Computed properties of YZnSi (P-62m)

YZnSi was derived from YAgSi (P-62m) by replacing Ag by Zn.

Method
The geometry is from PBEsol (GPAW, 500 eV cutoff) under symmetry constraints. Single-point runs followed with r2SCAN (VASP). Values from the machine-learned potential PET-OMat-S follow a separate relaxation.

Computing times, on virtual CPUs of a shared server
Method | k-points | One run
PBEsol (GPAW) | 5×5×7 | 2.4 min on 4 CPUs
r2SCAN (VASP) | 5×5×7 | not given
PET-OMat-S | n/a | 1 s on 1 CPU
One run is the wall time to compute the 9-atom cell from scratch, at fixed geometry with those k-points, plus any analysis of its bands, orbitals and charges, which differs between methods.

The density of states is a broadened average over interpolated bands, and can be 20% or more from the value at the Fermi level itself.

Structure
The crystal is hexagonal (P-62m). Its primitive cell in fractional coordinates:
a, b, c = 6.903, 6.903, 4.038 Å; α, β, γ = 90°, 90°, 120°
Si 0.3333 0.6667 0
Si 0.6667 0.3333 0
Si 0 0 0.5
Y 0 0.4056 0.5
Y 0.5944 0.5944 0.5
Y 0.4056 0 0.5
Zn 0 0.7546 0
Zn 0.2454 0.2454 0
Zn 0.7546 0 0

Properties
Method | Formation energy (eV/atom) | Volume per atom (Å³) | Bulk modulus (GPa) | Density of states at E_F (states/eV per atom)
PBEsol | −0.585 | 18.52 | n/a | 0.63
PET-OMat-S | −0.563 | 19.29 | 81 | n/a
r2SCAN | n/a | n/a | n/a | 0.57

It has no band gap in PBEsol.

Stability
At 0 K, PET-OMat-S finds no imaginary vibration in a supercell of 72 atoms.